Relaxed structures: BiSbSeTe2

Films of BiSbSeTe2 with (010) faces were cut to different thicknesses. Each has the bulk's composition, and bare surfaces. Indices refer to the conventional cell of the ordered crystal (Cm). The in-plane lattice was held at the bulk's, and all atoms relaxed.

BiSbSeTe2 (Cm), relaxed in PBEsol (GPAW):
{"group": "Cm", "cell": {"a": 19.889, "b": 4.238, "c": 7.335, "beta": 97.65}, "sites": [["Bi", "2a", 0.0896, 0, 0.6898], ["Bi", "2a", 0.4028, 0, 0.786], ["Sb", "2a", 0.1025, 0.5, 0.2067], ["Sb", "2a", 0.4006, 0.5, 0.3133], ["Se", "2a", 0.3219, 0.5, 0.5941], ["Se", "2a", 0.4969, 0, 0.4943], ["Te", "2a", 0.1814, 0.5, 0.8967], ["Te", "2a", 0.1883, 0, 0.3996], ["Te", "2a", 0.3171, 0, 0.1106], ["Te", "2a", 0.4988, 0.5, 0.0088]]}

The (010) surface of BiSbSeTe2 (Cm), 4.3 Å film, relaxed in PBEsol (GPAW):
20
Lattice="7.3353 -0.0031 0 -2.6407 19.7121 0 0 0 15.1252" pbc="T T F"
Te 3.869 6.384 5.334
Bi 1.583 8.296 5.408
Te 5.907 9.841 5.65
Sb 3.048 11.818 5.857
Se 0.859 13.284 6.057
Te 0.335 6.308 7.009
Sb 5.208 7.692 7.331
Bi 0.865 1.834 7.445
Te 5.751 3.491 7.404
Se 2.357 9.884 7.455
Se 3.677 0.028 7.67
Bi -0.456 11.69 7.681
Te 4.431 13.347 7.722
Sb 3.887 17.548 7.794
Te -0.985 16.164 8.117
Se 2.179 3.428 9.068
Sb 4.368 1.962 9.268
Te 4.587 19.697 9.475
Bi 0.262 18.152 9.717
Te 2.548 16.24 9.791

The (010) surface of BiSbSeTe2 (Cm), 6.4 Å film, relaxed in PBEsol (GPAW):
30
Lattice="7.3353 -0.0031 0 -2.6407 19.7121 0 0 0 17.2503" pbc="T T F"
Te 4.274 3.283 6.188
Te 4.519 16.521 6.315
Bi 6.966 1.602 6.416
Sb 2.105 17.862 6.429
Te 5.233 5.849 6.513
Te 0.328 9.766 6.531
Se 2.218 0.181 6.61
Sb 4.806 12.116 6.705
Se 2.697 13.485 6.662
Bi 2.932 7.64 7.06
Sb 3.069 1.806 8.625
Se 0.453 2.984 8.625
Te 1.067 6.05 8.625
Sb -0.843 8.311 8.625
Se 4.073 10.391 8.625
Bi 1.369 11.857 8.625
Te -1.076 13.737 8.625
Te 1.026 16.358 8.625
Bi -1.533 18.01 8.625
Te 2.98 19.659 8.625
Bi 2.932 7.64 10.191
Sb 4.806 12.116 10.545
Se 2.218 0.181 10.641
Se 2.697 13.485 10.588
Te 5.233 5.849 10.737
Te 0.328 9.766 10.72
Bi 6.966 1.602 10.834
Sb 2.105 17.862 10.822
Te 4.519 16.521 10.935
Te 4.274 3.283 11.062

The (010) surface of BiSbSeTe2 (Cm), 8.5 Å film, relaxed in PBEsol (GPAW):
40
Lattice="7.3353 -0.0031 0 -2.6407 19.7121 0 0 0 19.3755" pbc="T T F"
Te 5.879 3.476 6.415
Te 3.763 6.268 6.424
Te -1.274 16.303 6.421
Te 5.992 9.854 6.505
Bi 1.012 1.829 6.593
Se 1.125 13.308 6.616
Se 3.65 0.058 6.65
Bi 1.426 8.132 6.651
Sb 3.629 17.684 6.697
Sb 3.295 11.876 6.78
Sb 4.563 1.911 8.326
Sb 5.004 7.832 8.348
Se 2.276 3.405 8.368
Te 0.099 6.259 8.417
Bi -0.2 11.809 8.443
Se 2.439 9.944 8.49
Bi -0.008 17.893 8.477
Te 4.669 13.52 8.593
Te 2.387 16.042 8.603
Te 4.555 19.683 8.573
Te 5.989 3.664 10.782
Te 3.707 6.186 10.773
Te 5.876 9.827 10.802
Se 3.759 0.088 10.885
Bi 1.121 1.953 10.932
Bi 1.312 8.037 10.898
Sb 3.243 11.767 11.049
Se 0.956 13.261 11.008
Te -1.222 16.115 10.958
Sb 3.683 17.688 11.027
Sb 4.615 2.02 12.596
Sb 4.949 7.828 12.678
Se 2.329 9.914 12.725
Bi 0.105 17.988 12.724
Se 2.445 3.452 12.759
Bi -0.308 11.685 12.783
Te 7.312 -0.002 12.87
Te 0.046 6.447 12.955
Te 4.559 13.332 12.961
Te 2.443 16.124 12.952
